Relaxed structures: Sn3SiO8

A uniaxial stress strained Sn3SiO8 along [100]. Positive strain is tensile. Indices refer to the conventional cell of the ordered crystal (P2). The atoms and the rest of the lattice relaxed, so that the only stress is the imposed one.

Sn3SiO8 (P2), +1% uniaxial strain along [100], relaxed in PBEsol (VASP):
{"group": "P2", "cell": {"a": 4.632, "b": 5.57, "c": 5.05, "beta": 91.93}, "sites": [["O", "2e", 0.2207, 0.8942, 0.8404], ["O", "2e", 0.2594, 0.1274, 0.3456], ["O", "2e", 0.2775, 0.5865, 0.3379], ["O", "2e", 0.2852, 0.3845, 0.792], ["Si", "1d", 0.5, 0.3406, 0.5], ["Sn", "1a", 0, 0.1846, 0], ["Sn", "1b", 0, 0.8332, 0.5], ["Sn", "1c", 0.5, 0.6564, 0]]}

Sn3SiO8 (P2), +2% uniaxial strain along [100], relaxed in PBEsol (VASP):
{"group": "P2", "cell": {"a": 4.678, "b": 5.548, "c": 5.036, "beta": 91.98}, "sites": [["O", "2e", 0.2193, 0.8944, 0.8406], ["O", "2e", 0.2594, 0.1266, 0.3453], ["O", "2e", 0.2784, 0.5863, 0.3375], ["O", "2e", 0.2861, 0.3849, 0.792], ["Si", "1d", 0.5, 0.3395, 0.5], ["Sn", "1a", 0, 0.1865, 0], ["Sn", "1b", 0, 0.8314, 0.5], ["Sn", "1c", 0.5, 0.6583, 0]]}

Sn3SiO8 (P2), +3% uniaxial strain along [100], relaxed in PBEsol (VASP):
{"group": "P2", "cell": {"a": 4.724, "b": 5.527, "c": 5.022, "beta": 92.04}, "sites": [["O", "2e", 0.2179, 0.8946, 0.8409], ["O", "2e", 0.2595, 0.1257, 0.345], ["O", "2e", 0.2793, 0.5862, 0.337], ["O", "2e", 0.2871, 0.3852, 0.7921], ["Si", "1d", 0.5, 0.3384, 0.5], ["Sn", "1a", 0, 0.1884, 0], ["Sn", "1b", 0, 0.8295, 0.5], ["Sn", "1c", 0.5, 0.6603, 0]]}

Sn3SiO8 (P2), +3% uniaxial strain along [100], other dimensions held, relaxed in PBEsol (VASP):
{"group": "P2", "cell": {"a": 4.724, "b": 5.592, "c": 5.065, "beta": 91.92}, "sites": [["O", "2e", 0.2181, 0.8928, 0.8406], ["O", "2e", 0.2582, 0.1284, 0.3456], ["O", "2e", 0.28, 0.5877, 0.338], ["O", "2e", 0.2877, 0.384, 0.7928], ["Si", "1d", 0.5, 0.3402, 0.5], ["Sn", "1a", 0, 0.1851, 0], ["Sn", "1b", 0, 0.8315, 0.5], ["Sn", "1c", 0.5, 0.6575, 0]]}
